Relaxed structures from a DFT study of Ca on In's site in In2O3 (Ia-3); C2-symmetric In site

They can include metastable forms, forms that only their symmetry keeps from distorting, and reference structures, such as a clean host or a free molecule. Many lattices were held, and may come from another functional.

A supercell with the defect (1 Ca, 31 In and 48 O atoms, charge -1), relaxed in r2SCAN:
80
Lattice="0 0 -10.1756 0 10.1756 0 10.1756 0 0" pbc="T T T"
In 7.628 2.191 -10.169
In 5.086 5.092 -10.169
In 2.543 7.971 -10.171
In 5.085 10.161 -10.172
O 3.742 1.4 -9.28
O 6.519 3.741 -9.208
O 1.434 6.4 -9.214
O 8.701 8.828 -9.207
O 4.168 8.66 -8.904
O 9.206 1.425 -8.831
O 0.973 3.645 -8.83
O 8.841 6.051 -8.754
O 6.079 6.493 -8.823
O 1.276 9.145 -8.809
O 6.441 0.965 -8.748
O 3.745 4.136 -8.749
In 5.085 2.54 -7.974
In 10.171 7.632 -7.988
Ca 2.887 0 -7.632
In 7.972 0 -7.632
In 2.199 5.088 -7.632
In 7.295 5.088 -7.632
In 10.171 2.544 -7.275
In 5.085 7.635 -7.291
O 1.277 1.031 -6.455
O 8.841 4.124 -6.51
O 3.746 6.039 -6.514
O 6.441 9.21 -6.515
O 4.168 1.516 -6.36
O 6.079 3.682 -6.44
O 0.974 6.53 -6.433
O 9.205 8.751 -6.433
O 8.702 1.347 -6.057
O 6.52 6.435 -6.055
O 1.435 3.776 -6.049
O 3.741 8.776 -5.985
In 5.085 0.014 -5.092
In 10.164 0.021 -5.086
In 2.543 2.204 -5.093
In 7.623 2.894 -5.086
In 0.007 5.098 -5.089
In 5.086 5.083 -5.094
In 2.561 7.292 -5.083
In 7.628 7.986 -5.095
O 6.516 1.349 -4.103
O 3.66 3.748 -4.108
O 8.75 6.437 -4.12
O 1.419 8.838 -4.131
O 0.968 1.433 -3.716
O 9.206 3.667 -3.74
O 6.432 4.12 -3.66
O 1.35 6.064 -3.66
O 4.129 6.5 -3.737
O 6.069 8.752 -3.741
O 8.831 9.212 -3.665
O 3.739 0.976 -3.643
In 5.084 2.539 -2.883
In 0.001 7.636 -2.901
In 2.194 0 -2.544
In 7.285 0 -2.544
In 2.894 5.088 -2.544
In 7.978 5.088 -2.544
In 0 2.54 -2.188
In 5.083 7.636 -2.204
O 8.831 0.963 -1.423
O 4.128 3.676 -1.351
O 1.35 4.111 -1.428
O 6.433 6.056 -1.428
O 0.968 8.742 -1.372
O 3.739 9.2 -1.446
O 6.07 1.422 -1.347
O 9.207 6.509 -1.348
O 1.42 1.338 -0.956
O 8.75 3.739 -0.969
O 3.66 6.428 -0.98
O 6.516 8.826 -0.985
In 2.561 2.884 -0.005
In 0.007 5.078 0.001
In 7.623 7.281 -0.002
In 10.164 10.154 -0.002

A supercell with the defect (1 Ca, 63 In and 96 O atoms, charge -1), relaxed in r2SCAN:
160
Lattice="-10.1756 -10.1756 0 -10.1756 0 -10.1756 0 -10.1756 -10.1756" pbc="T T T"
O -11.658 -11.517 -19.381
O -14.294 -13.835 -19.006
O -16.608 -16.209 -18.924
In -13.061 -15.26 -17.809
In -12.386 -10.176 -17.807
In -15.263 -12.719 -17.462
In -10.184 -7.632 -17.453
O -16.606 -14.286 -16.689
O -13.93 -11.145 -16.689
O -14.272 -16.666 -16.615
O -11.154 -11.602 -16.607
O -8.904 -9.145 -16.627
O -16.185 -18.836 -16.534
O -18.918 -16.574 -16.226
O -13.836 -13.914 -16.233
O -11.658 -8.834 -16.234
In -15.266 -20.337 -15.27
In -12.72 -17.459 -15.265
In -15.265 -15.266 -15.266
In -17.806 -13.062 -15.264
In -12.719 -12.371 -15.266
In -10.191 -10.154 -15.258
In -7.635 -7.971 -15.268
O -13.826 -19.002 -14.283
O -16.693 -16.598 -14.281
O -11.601 -13.916 -14.291
O -8.758 -11.517 -14.291
O -13.849 -8.83 -14.287
O -11.143 -16.686 -13.918
O -16.232 -13.833 -13.925
O -14.292 -11.603 -13.922
O -9.207 -8.744 -13.888
O -11.15 -6.512 -13.917
O -13.919 -16.232 -13.836
O -19.008 -14.289 -13.836
O -8.827 -14.291 -13.837
O -11.523 -11.141 -13.835
O -6.432 -9.201 -13.815
In -15.267 -17.809 -13.065
In -10.174 -12.715 -13.066
In -17.463 -15.263 -12.72
In -12.374 -15.263 -12.72
In -13.066 -10.175 -12.717
In -7.979 -10.172 -12.719
In -2.89 -10.177 -12.722
In -12.377 -5.088 -12.72
In -10.174 -17.812 -12.373
In -15.267 -12.718 -12.375
In -5.09 -12.716 -12.382
In -10.178 -7.631 -12.366
O -11.523 -19.386 -11.604
O -8.827 -16.236 -11.602
O -13.919 -14.295 -11.603
O -19.382 -11.607 -11.551
O -16.608 -11.151 -11.624
O -6.438 -11.147 -11.599
O -11.519 -9.207 -11.597
O -8.832 -6.062 -11.603
O -11.143 -13.841 -11.521
O -9.207 -11.603 -11.517
O -14.284 -8.753 -11.525
O -4.117 -8.748 -11.517
O -6.056 -6.519 -11.514
O -11.15 -3.664 -11.522
O -16.693 -13.929 -11.158
O -13.826 -11.524 -11.156
O -3.673 -11.521 -11.152
O -11.601 -16.611 -11.148
O -6.514 -13.914 -11.144
O -8.749 -8.835 -11.13
O -11.604 -6.434 -11.143
In -7.618 -17.467 -10.18
In -10.171 -15.27 -10.174
In -5.09 -15.262 -10.172
In -12.721 -13.068 -10.174
In -17.81 -12.381 -10.172
In -7.632 -12.376 -10.175
In -15.266 -10.19 -10.17
In -10.175 -10.176 -10.173
In -5.09 -10.176 -10.178
In -12.726 -7.98 -10.171
In -2.543 -7.98 -10.173
In -7.63 -7.29 -10.175
In -10.174 -5.091 -10.177
In -5.09 -5.085 -10.173
In -12.73 -2.89 -10.18
O -16.609 -8.771 -9.28
O -8.75 -13.918 -9.206
O -11.597 -11.525 -9.207
O -6.516 -8.836 -9.203
O -13.835 -6.429 -9.206
O -3.66 -6.437 -9.207
O -8.743 -3.777 -9.213
O -16.184 -11.691 -8.905
O -9.204 -16.695 -8.83
O -14.273 -13.86 -8.824
O -6.059 -11.603 -8.831
O -3.755 -9.206 -8.75
O -11.14 -8.751 -8.829
O -0.979 -8.75 -8.832
O -9.204 -6.525 -8.832
O -6.43 -6.066 -8.751
O -11.52 -4.119 -8.754
O -8.904 -1.031 -8.812
O -11.511 -14.298 -8.749
O -8.829 -11.148 -8.747
O -13.902 -9.209 -8.748
In -10.175 -12.72 -7.977
In -15.269 -7.634 -7.97
In -5.087 -7.633 -7.977
In -10.184 -2.543 -7.987
In -7.977 -15.262 -7.63
Ca -17.468 -10.176 -7.632
In -12.371 -10.176 -7.632
In -7.287 -10.176 -7.632
In -7.977 -5.089 -7.633
In -2.885 -5.091 -7.631
In -10.175 -7.631 -7.287
In -5.093 -2.542 -7.292
O -13.902 -11.142 -6.516
O -8.83 -9.204 -6.516
O -11.511 -6.053 -6.514
O -1.344 -6.057 -6.51
O -6.433 -4.143 -6.515
O -9.205 -13.826 -6.432
O -11.14 -11.6 -6.434
O -6.059 -8.748 -6.433
O -4.118 -6.515 -6.433
O -9.204 -3.656 -6.433
O -6.516 -11.516 -6.06
O -11.597 -8.826 -6.057
O -8.75 -6.432 -6.057
O -3.66 -3.746 -6.057
O -6.433 -1.405 -5.983
In -10.174 -15.26 -5.087
In -12.726 -12.371 -5.092
In -10.175 -10.175 -5.091
In -5.09 -10.175 -5.085
In -7.632 -7.976 -5.088
In -2.554 -7.286 -5.084
In -10.171 -5.081 -5.09
In -5.09 -5.089 -5.091
In -7.618 -2.885 -5.083
O -8.749 -11.516 -4.133
O -6.514 -6.438 -4.119
O -1.429 -3.742 -4.121
O -11.519 -11.145 -3.667
O -6.438 -9.204 -3.664
O -9.208 -8.747 -3.747
O -3.745 -6.058 -3.661
O -6.052 -3.68 -3.731
O -4.108 -1.422 -3.738
In -10.178 -12.72 -2.897
In -5.09 -7.635 -2.882
In -7.979 -10.179 -2.545
In -7.284 -5.088 -2.544
O -6.052 -6.496 -1.356
O -3.745 -4.118 -1.427
O -8.758 -8.834 -0.973
In -0.015 -0.021 -0.005

A supercell with the defect (1 Ca, 31 In and 48 O atoms, charge -1), relaxed in HSE06:
80
Lattice="0 0 -10.1514 0 10.1514 0 10.1514 0 0" pbc="T T T"
In 0.006 5.065 -10.15
In 7.608 2.184 -10.144
In 5.073 5.08 -10.145
In 2.535 7.952 -10.147
In 5.07 10.137 -10.148
O 3.734 1.4 -9.258
O 6.501 3.731 -9.184
O 1.428 6.383 -9.191
O 8.678 8.806 -9.184
O 4.155 8.64 -8.882
O 9.18 1.42 -8.809
O 0.971 3.637 -8.808
O 6.065 6.476 -8.802
O 1.269 9.118 -8.792
O 6.424 0.964 -8.729
O 3.734 4.126 -8.73
O 8.818 6.039 -8.734
In 5.071 2.534 -7.956
In 10.144 7.613 -7.97
Ca 2.874 0 -7.614
In 7.952 0 -7.614
In 2.192 5.076 -7.614
In 7.274 5.076 -7.613
In 10.144 2.539 -7.257
In 5.071 7.618 -7.272
O 8.818 4.113 -6.494
O 3.735 6.026 -6.497
O 6.424 9.187 -6.498
O 1.269 1.034 -6.435
O 6.064 3.675 -6.425
O 0.972 6.514 -6.419
O 9.18 8.731 -6.419
O 4.155 1.513 -6.345
O 8.679 1.345 -6.044
O 1.428 3.768 -6.036
O 6.502 6.421 -6.043
O 3.733 8.752 -5.97
In 5.07 0.014 -5.08
In 10.137 0.022 -5.073
In 2.535 2.2 -5.08
In 7.603 2.888 -5.074
In 0.006 5.086 -5.077
In 5.073 5.072 -5.082
In 2.553 7.274 -5.071
In 7.608 7.968 -5.083
O 6.497 1.347 -4.091
O 3.651 3.739 -4.096
O 8.729 6.423 -4.108
O 1.412 8.816 -4.12
O 0.965 1.429 -3.706
O 9.181 3.66 -3.73
O 6.417 4.109 -3.652
O 1.346 6.052 -3.652
O 4.116 6.484 -3.727
O 6.055 8.733 -3.731
O 8.807 9.189 -3.657
O 3.727 0.977 -3.634
In 5.07 2.533 -2.878
In 10.15 7.618 -2.895
In 2.186 0 -2.538
In 7.264 0 -2.538
In 2.887 5.076 -2.538
In 7.959 5.076 -2.538
In 10.15 2.534 -2.181
In 5.07 7.618 -2.198
O 8.808 0.962 -1.418
O 1.346 4.1 -1.423
O 6.417 6.042 -1.423
O 0.965 8.722 -1.37
O 3.727 9.175 -1.442
O 6.056 1.418 -1.345
O 4.116 3.668 -1.349
O 9.181 6.491 -1.346
O 1.413 1.335 -0.955
O 8.729 3.728 -0.967
O 3.651 6.413 -0.98
O 6.497 8.804 -0.984
In 2.553 2.878 -0.005
In 7.603 7.263 -0.002
In 10.137 10.129 -0.003

A supercell with the defect (1 Ca, 31 In and 48 O atoms, charge -1), relaxed in PBEsol:
80
Lattice="0 0 -10.1698 0 10.1698 0 10.1698 0 0" pbc="T T T"
In 7.622 2.187 -10.163
In 0.006 5.074 -10.168
In 5.082 5.089 -10.164
In 2.54 7.969 -10.164
In 5.079 10.155 -10.165
O 3.731 1.394 -9.266
O 6.512 3.738 -9.201
O 1.43 6.398 -9.207
O 8.697 8.823 -9.2
O 4.16 8.661 -8.895
O 9.197 1.422 -8.825
O 0.972 3.644 -8.824
O 8.834 6.049 -8.751
O 6.074 6.489 -8.819
O 1.278 9.144 -8.8
O 6.433 0.966 -8.744
O 3.741 4.132 -8.745
In 5.079 2.539 -7.97
In 10.164 7.628 -7.986
Ca 2.884 0 -7.628
In 7.967 0 -7.627
In 2.194 5.085 -7.627
In 7.287 5.085 -7.627
In 10.164 2.542 -7.268
In 5.079 7.631 -7.286
O 1.279 1.026 -6.454
O 8.834 4.12 -6.504
O 3.742 6.038 -6.51
O 6.433 9.204 -6.51
O 4.161 1.51 -6.36
O 6.074 3.681 -6.436
O 0.973 6.525 -6.43
O 9.197 8.748 -6.43
O 8.698 1.347 -6.055
O 6.512 6.431 -6.054
O 1.431 3.772 -6.047
O 3.731 8.776 -5.99
In 5.079 0.014 -5.09
In 10.157 0.022 -5.084
In 2.541 2.201 -5.09
In 7.617 2.895 -5.082
In 0.006 5.096 -5.086
In 5.082 5.081 -5.091
In 2.558 7.288 -5.081
In 7.622 7.983 -5.092
O 6.509 1.349 -4.1
O 3.658 3.746 -4.105
O 8.744 6.434 -4.117
O 1.414 8.833 -4.127
O 0.968 1.432 -3.716
O 9.199 3.667 -3.738
O 6.427 4.117 -3.659
O 1.348 6.063 -3.66
O 4.123 6.496 -3.736
O 6.064 8.749 -3.739
O 8.824 9.206 -3.664
O 3.735 0.976 -3.643
In 5.079 2.537 -2.884
In -0.001 7.632 -2.901
In 2.189 0 -2.542
In 7.276 0 -2.542
In 2.892 5.085 -2.543
In 7.975 5.085 -2.543
In 10.169 2.538 -2.185
In 5.079 7.632 -2.2
O 8.824 0.963 -1.42
O 1.348 4.108 -1.425
O 6.428 6.053 -1.426
O 0.967 8.738 -1.369
O 3.735 9.194 -1.442
O 6.064 1.419 -1.346
O 4.123 3.674 -1.35
O 9.2 6.504 -1.347
O 1.415 1.337 -0.957
O 8.744 3.736 -0.969
O 3.659 6.425 -0.98
O 6.509 8.82 -0.985
In 2.558 2.883 -0.004
In 7.617 7.275 -0.002
In 10.157 10.147 -0.001
